HfTi2S4Se2 (P-3m1)

HfTi2S4Se2 was built from HfZr2S4Se2 (P-3m1; itself made from ZrS2 by substitution) by replacing Zr by Ti.

Our DFT code relaxed the cell in r2SCAN+D3(BJ), with our DFT code's soft PAW datasets, plane waves to 500 eV, Gaussian smearing of 0.1 eV. That geometry also served for the hybrid HISS (our DFT code). A copy was also relaxed with the hybrid HSE06+D3(BJ) (our DFT code) and rVV10 (our DFT code).

Computing times, on virtual CPUs of a shared AMD EPYC server
Method | k-points | One run
r2SCAN+D3(BJ) (our DFT code) | 9×9×2 | 32 s on 1 CPU
rVV10 (our DFT code) | 9×9×2 | 21 s on 1 CPU
r2SCAN (VASP) | 9×9×2 | not given
HISS (our DFT code) | 5×5×1 | 56 s on 1 CPU
HSE06+D3(BJ) (our DFT code) | 9×9×2 | 60 s on 4 CPUs
PBEsol+DMFT (w2dynamics) | 12×12×2 | not given
One run is the wall time to compute the 9-atom cell from scratch, at fixed geometry with those k-points, plus any analysis of its bands, orbitals and charges, which differs between methods. DMFT's k-points and times are for primitive cells, which can have fewer atoms, and one run covers its bands and all the iterations of its loop.

The formation energy's elemental references include the S8 molecule. HSE06+D3(BJ) (our DFT code): In tests on layered crystals, this functional made a layer's own lattice about 1% too small, and put the layers about 3% too close. HISS is a doubly range-separated hybrid on PBE, with exact exchange only at middle range. The density of states is a broadened average over interpolated bands, and can be 20% or more from the value at the Fermi level itself.

Property | Method and value
Band gap (eV) | r2SCAN+D3(BJ) gives 0.08, HSE06+D3(BJ) gives 0.34, rVV10 gives 0.00, HISS gives 0.83
Formation energy (eV/atom) | r2SCAN+D3(BJ) gives −1.585, HSE06+D3(BJ) gives −1.572, rVV10 gives −1.401
Volume per atom (Å³) | r2SCAN+D3(BJ) gives 21.17, HSE06+D3(BJ) gives 19.87, rVV10 gives 21.70
Bulk modulus (GPa) | rVV10 gives 39
Density of states at E_F (states/eV per atom) | rVV10 gives 0.20
Shear modulus (GPa) | rVV10 gives 24

Dynamical mean-field theory (PBEsol+DMFT in w2dynamics; U = 3.7 eV and J = 0.57 eV on Ti d; a static U of 3 eV on S p and 3 eV on Se p) describes the paramagnet at 600 K. Such results depend on U and J, and some true Mott insulators stay metals. The paramagnet is a semimetal, or has a gap too narrow to survive at this temperature. It has no large unscreened d moment.

At 0 K, r2SCAN+D3(BJ) finds no imaginary vibration at the zone centre.

The crystal is trigonal (P-3m1). Its primitive cell in POSCAR format:
HfTi2S4Se2
1.0
3.5321 0 0
-1.766 3.0589 0
0 0 17.634
S Se Ti Hf
4 2 2 1
Direct
0.6667 0.3333 0.9162
0.3333 0.6667 0.7491
0.6667 0.3333 0.2509
0.3333 0.6667 0.0838
0.6667 0.3333 0.5864
0.3333 0.6667 0.4136
0 0 0.6751
0 0 0.3249
0 0 0